Relaxed structures: W2RuIrO8

In W2RuIrO8, every Ru atom was replaced by Ti or Mo. Each began in the structure of W2RuIrO8, and the atoms and the lattice relaxed within its symmetry.

W2RuIrO8 (Cmm2), relaxed in AM05 (VASP):
{"group": "Cmm2", "cell": {"a": 6.788, "b": 6.807, "c": 5.648}, "sites": [["Ir", "2a", 0, 0, 0.0038], ["O", "4d", 0.2061, 0.5, 0.4884], ["O", "4d", 0.214, 0.5, 0.0101], ["O", "4e", 0, 0.2054, 0.742], ["O", "4e", 0, 0.2153, 0.2624], ["Ru", "2b", 0, 0.5, 0.7618], ["W", "2a", 0, 0, 0.5037], ["W", "2b", 0, 0.5, 0.2246]]}

W2RuIrO8 (Cmm2), relaxed in PW91 (SIESTA):
{"group": "Cmm2", "cell": {"a": 6.812, "b": 6.836, "c": 5.781}, "sites": [["Ir", "2a", 0, 0, 0.0055], ["O", "4d", 0.2049, 0.5, 0.4862], ["O", "4d", 0.2127, 0.5, 0.0117], ["O", "4e", 0, 0.2009, 0.7419], ["O", "4e", 0, 0.2143, 0.2633], ["Ru", "2b", 0, 0.5, 0.761], ["W", "2a", 0, 0, 0.5023], ["W", "2b", 0, 0.5, 0.2249]]}

W2TiIrO8 (Cmm2), relaxed in PBEsol (Quantum ESPRESSO):
{"group": "Cmm2", "cell": {"a": 6.747, "b": 6.795, "c": 5.693}, "sites": [["Ir", "2a", 0, 0, 0.9938], ["O", "4d", 0.2008, 0.5, 0.9959], ["O", "4d", 0.2169, 0.5, 0.4839], ["O", "4e", 0, 0.2055, 0.2616], ["O", "4e", 0, 0.2176, 0.7423], ["Ti", "2b", 0, 0.5, 0.7578], ["W", "2a", 0, 0, 0.5303], ["W", "2b", 0, 0.5, 0.2507]]}

W2TiIrO8 (Cmm2), relaxed in AM05 (VASP):
{"group": "Cmm2", "cell": {"a": 6.751, "b": 6.8, "c": 5.692}, "sites": [["Ir", "2a", 0, 0, 0.9938], ["O", "4d", 0.2006, 0.5, 0.9963], ["O", "4d", 0.2174, 0.5, 0.4834], ["O", "4e", 0, 0.2061, 0.262], ["O", "4e", 0, 0.2174, 0.7415], ["Ti", "2b", 0, 0.5, 0.7589], ["W", "2a", 0, 0, 0.5298], ["W", "2b", 0, 0.5, 0.2509]]}

W2TiIrO8 (Cmm2), relaxed in PW91 (SIESTA):
{"group": "Cmm2", "cell": {"a": 6.779, "b": 6.828, "c": 5.801}, "sites": [["Ir", "2a", 0, 0, 0.9936], ["O", "4d", 0.199, 0.5, 0.9968], ["O", "4d", 0.2152, 0.5, 0.4846], ["O", "4e", 0, 0.2054, 0.2625], ["O", "4e", 0, 0.2167, 0.7389], ["Ti", "2b", 0, 0.5, 0.7613], ["W", "2a", 0, 0, 0.5288], ["W", "2b", 0, 0.5, 0.2506]]}

W2MoIrO8 (Cmm2), relaxed in PBEsol (Quantum ESPRESSO):
{"group": "Cmm2", "cell": {"a": 6.86, "b": 6.881, "c": 5.573}, "sites": [["Ir", "2a", 0, 0, 0.9985], ["Mo", "2b", 0, 0.5, 0.232], ["O", "4d", 0.214, 0, 0.26], ["O", "4d", 0.2168, 0, 0.7382], ["O", "4e", 0, 0.2834, 0.9972], ["O", "4e", 0, 0.287, 0.5055], ["W", "2a", 0, 0, 0.4983], ["W", "2b", 0, 0.5, 0.7693]]}

W2MoIrO8 (Cmm2), relaxed in AM05 (VASP):
{"group": "Cmm2", "cell": {"a": 6.863, "b": 6.887, "c": 5.568}, "sites": [["Ir", "2a", 0, 0, 0.9987], ["Mo", "2b", 0, 0.5, 0.2325], ["O", "4d", 0.2146, 0, 0.2608], ["O", "4d", 0.2173, 0, 0.7377], ["O", "4e", 0, 0.284, 0.9971], ["O", "4e", 0, 0.2861, 0.5055], ["W", "2a", 0, 0, 0.4982], ["W", "2b", 0, 0.5, 0.7684]]}

W2MoIrO8 (Cmm2), relaxed in PW91 (SIESTA):
{"group": "Cmm2", "cell": {"a": 6.871, "b": 6.898, "c": 5.72}, "sites": [["Ir", "2a", 0, 0, 0.9974], ["Mo", "2b", 0, 0.5, 0.2315], ["O", "4d", 0.2113, 0, 0.2623], ["O", "4d", 0.2162, 0, 0.7359], ["O", "4e", 0, 0.2851, 0.9963], ["O", "4e", 0, 0.2903, 0.5063], ["W", "2a", 0, 0, 0.4994], ["W", "2b", 0, 0.5, 0.7703]]}
